Computed properties of CaMgCu (P-62m)

The starting structure is a calculated one from the Alexandria database (agm002160286).

Structure relaxed by r2SCAN in our DFT code. Also run on that structure: the hybrid HSE06 (our DFT code). Relaxed separately: PBEsol (our DFT code) and the machine-learned potential SevenNet-l3i5.

Computing times, on virtual CPUs of a shared AMD EPYC server
Method | k-points | One run
r2SCAN (our DFT code) | 5×5×8 | 71 s on 1 CPU
r2SCAN (VASP) | 5×5×8 | not given
PBEsol (our DFT code) | 5×5×8 | 60 s on 1 CPU
r2SCAN+D3(BJ)-ATM (our DFT code) | 5×5×8 | 62 s on 1 CPU
HSE06 (our DFT code) | 5×5×8 | 2.3 min on 6 CPUs
SevenNet-l3i5 | n/a | under 1 s on 1 CPU
One run is the wall time to compute the 9-atom cell from scratch, at fixed geometry with those k-points, plus any analysis of its bands, orbitals and charges, which differs between methods.

HSE06 tends to make a metal's bands too wide and its moments too large, so a GGA is often nearer to measurement. The density of states is a broadened average over interpolated bands, and can be 20% or more from the value at the Fermi level itself.

Hexagonal, P-62m (No. 189), with a = 7.572 Å, c = 4.109 Å
Mg 3g (0, 0.2418, 1/2)
Ca 3f (0, 0.5885, 0)
Cu 1a (0, 0, 0), 2d (1/3, 2/3, 1/2)

Property | Method and value
Formation energy (eV/atom) | r2SCAN gives −0.094, PBEsol gives −0.099, SevenNet-l3i5 gives −0.136
Volume per atom (Å³) | r2SCAN gives 22.68, PBEsol gives 22.03, SevenNet-l3i5 gives 23.03
Bulk modulus (GPa) | PBEsol gives 44, SevenNet-l3i5 gives 40
Density of states at E_F (states/eV per atom) | r2SCAN gives 0.57, HSE06 gives 0.49, PBEsol gives 0.61

It has no band gap in r2SCAN. It has none in HSE06 either.

At 0 K, PBEsol finds no imaginary vibration at the zone centre.